Relaxed structures: Cd2Ga2O5

In Cd2Ga2O5 at 4 GPa, every Ga atom was replaced by Al, Sc or In. Each began in the structure of Cd2Ga2O5, and the atoms and the lattice relaxed at 4 GPa within its symmetry.

Cd2Al2O5 (P-3m1), at 4 GPa, relaxed in rev-vdW-DF2 (VASP):
{"group": "P-3m1", "cell": {"a": 3.002, "c": 12.465}, "sites": [["Al", "2c", 0, 0, 0.3485], ["Cd", "2d", "1/3", "2/3", 0.8794], ["O", "1a", 0, 0, 0], ["O", "2d", "1/3", "2/3", 0.2447], ["O", "2d", "1/3", "2/3", 0.6009]]}

Cd2Sc2O5 (P-3m1), at 4 GPa, relaxed in rev-vdW-DF2 (VASP):
{"group": "P-3m1", "cell": {"a": 3.237, "c": 12.279}, "sites": [["Cd", "2d", "1/3", "2/3", 0.8863], ["O", "1a", 0, 0, 0], ["O", "2d", "1/3", "2/3", 0.2291], ["O", "2d", "1/3", "2/3", 0.6001], ["Sc", "2c", 0, 0, 0.3407]]}

Cd2In2O5 (P-3m1), at 4 GPa, relaxed in rev-vdW-DF2 (VASP):
{"group": "P-3m1", "cell": {"a": 3.331, "c": 12.1}, "sites": [["Cd", "2d", "1/3", "2/3", 0.8882], ["In", "2c", 0, 0, 0.3437], ["O", "1a", 0, 0, 0], ["O", "2d", "1/3", "2/3", 0.2243], ["O", "2d", "1/3", "2/3", 0.5908]]}
